Crystal record: Pb3Sn2HgSe6 (C2/m)

The starting structure is a calculated one from the Alexandria database (agm004602747).

We optimised the atoms and lattice with plane-wave PBEsol in our DFT code, keeping the symmetry. For comparison we relaxed it with the machine-learned potential PET-MAD-S 1.6 and r2SCAN (our DFT code).

Computing times, on virtual CPUs of a shared AMD EPYC server
Method | k-points | One run
PBEsol (our DFT code) | 7×4×7 | 2 min on 1 CPU
r2SCAN (our DFT code) | 7×4×7 | 63 s on 2 CPUs
HSE06 (our DFT code) | 7×4×7 | 60 s on 16 CPUs
HSE12 (our DFT code) | 7×4×7 | 1.7 min on 16 CPUs
PET-MAD-S 1.6 | n/a | under 1 s on 1 CPU
One run is the wall time to compute the 12-atom cell from scratch, at fixed geometry with those k-points, plus any analysis of its bands, orbitals and charges, which differs between methods.

Spin-orbit coupling is left out of the properties listed below, though the crystal holds Hg and Pb.

Property | Method and value
Band gap (eV) | PBEsol gives 0.00, r2SCAN gives 0.16
Formation energy (eV/atom) | PBEsol gives −0.421, PET-MAD-S 1.6 gives −0.495, r2SCAN gives −0.483
Volume per atom (Å³) | PBEsol gives 26.71, PET-MAD-S 1.6 gives 27.87, r2SCAN gives 28.00
Bulk modulus (GPa) | PBEsol gives 56, PET-MAD-S 1.6 gives 50, r2SCAN gives 40

It has no band gap in PBEsol. VdW-DF2 in the program VASP disagrees on the volume per atom, giving 31.58 Å³.

At 0 K, PBEsol finds no imaginary vibration at the zone centre, though r2SCAN finds it unstable, with imaginary vibration at the zone centre (down to 35i cm⁻¹).

The crystal is monoclinic (C2/m). Its primitive cell in extended XYZ format, in Å:
12
Lattice="0 4.2327 0 -2.0007 0 8.1863 9.2403 -2.1163 0.042" pbc="T T T"
Se 1.834 0 4.815
Se 5.405 2.116 3.413
Se 2.959 0 0.65
Se 4.28 2.116 7.578
Se -1.453 2.116 6.036
Se 8.693 0 2.193
Sn 5.853 0 1.418
Sn 1.386 2.116 6.811
Hg -1 0 4.093
Pb 0 0 0
Pb 4.827 0 5.483
Pb 2.413 2.116 2.746